Computed properties of MnCo2NiAl4 (Cmmm)

MnCo2NiAl4 was derived from MnCo2NiAl4 (Pmmm; itself made from CoNiAl2 by substitution) by rearranging the Co and Ni atoms into a pattern of space group Cmmm.

PBEsol: plane-wave DFT (Quantum ESPRESSO), gave the structure
SevenNet-l3i5: machine-learned potential, relaxed for itself

Computing times, on virtual CPUs of a shared server
Method | k-points | One run
PBEsol (Quantum ESPRESSO) | 6×5×6 | 7 min on 16 CPUs
SevenNet-l3i5 | n/a | 1.4 s on 1 CPU
One run is the wall time to compute the 16-atom cell from scratch, at fixed geometry with those k-points, plus any analysis of its bands, orbitals and charges, which differs between methods.

The density of states is a broadened average over interpolated bands, and can be 20% or more from the value at the Fermi level itself. The formation energy's elemental references include antiferromagnetic fcc Mn. The spins were started parallel, and another order may lie lower.

The crystal is orthorhombic (Cmmm). Its primitive cell in POSCAR format:
MnCo2NiAl4
1.0
5.6326 0 0
0 -5.7661 0
-2.8163 0 -5.7065
Al Mn Co Ni
8 2 4 2
Direct
0.6272 0.2442 0.2539
0.1267 0.2442 0.2539
0.6272 0.7495 0.2539
0.1267 0.7495 0.2539
0.8759 0.2442 0.7524
0.3765 0.2442 0.7524
0.8759 0.7495 0.7524
0.3765 0.7495 0.7524
0.0008 0.4968 0.5016
0.5024 0.4968 0.5048
0.2516 0.9968 0.0032
0.0029 0.9968 0.5058
0.5002 0.9968 0.5005
0.7516 0.4968 0.0032
0.7516 0.9968 0.0032
0.2516 0.4968 0.0032

Property | PBEsol | SevenNet-l3i5
Formation energy (eV/atom) | −0.499 | −0.578
Spin moment per atom (μB) | 0.11 | n/a
Volume per atom (Å³) | 11.58 | 12.11
Bulk modulus (GPa) | n/a | 166
Density of states within 0.4 eV of E_F (states/eV per atom) | 0.56 | n/a

It has no band gap in PBEsol, and the states at the Fermi level are mainly Co d and Mn d.

At 0 K, SevenNet-l3i5 finds no imaginary vibration at the zone centre. In PBEsol another ordering, of space group Pmmm, lies 11 meV/atom lower.